Relaxed structures: RhCo7

Biaxial strain was applied to RhCo7 in the (001) plane. Positive strain is tensile. The atoms and the rest of the lattice relaxed, so that the only stress is the imposed one.

RhCo7 (Fm-3m), spin-polarized, relaxed in PBEsol (VASP):
{"group": "Fm-3m", "cell": {"a": 7.044}, "sites": [["Co", "4a", 0, 0, 0], ["Co", "24d", 0, 0.25, 0.25], ["Rh", "4b", 0, 0, 0.5]]}

RhCo7 (Fm-3m), spin-polarized, relaxed in WC (GPAW):
{"group": "Fm-3m", "cell": {"a": 7.079}, "sites": [["Co", "4a", 0, 0, 0], ["Co", "24d", 0, 0.25, 0.25], ["Rh", "4b", 0, 0, 0.5]]}

RhCo7 (Fm-3m), +1.5% biaxial strain in the (001) plane, spin-polarized, relaxed in PBEsol (VASP):
{"group": "I4/mmm", "cell": {"a": 5.055, "c": 6.919}, "sites": [["Co", "2a", 0, 0, 0], ["Co", "4c", 0, 0.5, 0], ["Co", "8f", 0.25, 0.25, 0.25], ["Rh", "2b", 0, 0, 0.5]]}

RhCo7 (Fm-3m), +3% biaxial strain in the (001) plane, spin-polarized, relaxed in PBEsol (VASP):
{"group": "I4/mmm", "cell": {"a": 5.13, "c": 6.78}, "sites": [["Co", "2a", 0, 0, 0], ["Co", "4c", 0, 0.5, 0], ["Co", "8f", 0.25, 0.25, 0.25], ["Rh", "2b", 0, 0, 0.5]]}

RhCo7 (Fm-3m), +4.5% biaxial strain in the (001) plane, spin-polarized, relaxed in PBEsol (VASP):
{"group": "I4/mmm", "cell": {"a": 5.205, "c": 6.638}, "sites": [["Co", "2a", 0, 0, 0], ["Co", "4c", 0, 0.5, 0], ["Co", "8f", 0.25, 0.25, 0.25], ["Rh", "2b", 0, 0, 0.5]]}

RhCo7 (Fm-3m), +4.5% biaxial strain in the (001) plane, spin-polarized, relaxed in WC (GPAW):
{"group": "I4/mmm", "cell": {"a": 5.231, "c": 6.669}, "sites": [["Co", "2a", 0, 0, 0], ["Co", "4c", 0, 0.5, 0], ["Co", "8f", 0.25, 0.25, 0.25], ["Rh", "2b", 0, 0, 0.5]]}

RhCo7 (Fm-3m), +4.5% biaxial strain in the (001) plane, other dimensions held, spin-polarized, relaxed in PBEsol (VASP):
{"group": "I4/mmm", "cell": {"a": 5.205, "c": 7.044}, "sites": [["Co", "2a", 0, 0, 0], ["Co", "4c", 0, 0.5, 0], ["Co", "8f", 0.25, 0.25, 0.25], ["Rh", "2b", 0, 0, 0.5]]}
